Relaxed structures: HfC

In HfC, every C atom was replaced by B or N. Each began in the structure of HfC, and the atoms and the lattice relaxed within its symmetry.

HfB (Fm-3m), relaxed in PBE (GPAW):
{"group": "Fm-3m", "cell": {"a": 4.843}, "sites": [["B", "4b", 0, 0, 0.5], ["Hf", "4a", 0, 0, 0]]}

HfB (Fm-3m), held on the lattice of HfC, relaxed in PBE (GPAW):
{"group": "Fm-3m", "cell": {"a": 4.658}, "sites": [["B", "4b", 0, 0, 0.5], ["Hf", "4a", 0, 0, 0]]}
